Relaxed structures: GaAlNP

In GaAlNP, a fraction x of the Ga atoms was replaced by B. Every composition used one cell of 8 atoms with 2 of these sites, and the atoms and the lattice relaxed.

GaAlNP (Pmc21), relaxed in PBEsol (VASP):
{"group": "Pmc2_1", "cell": {"a": 3.474, "b": 6.059, "c": 5.7}, "sites": [["Al", "2b", 0.5, 0.2126, 0.5385], ["Ga", "2a", 0, 0.3632, 0.9665], ["N", "2a", 0, 0.3417, 0.6181], ["P", "2b", 0.5, 0.1696, 0.1269]]}
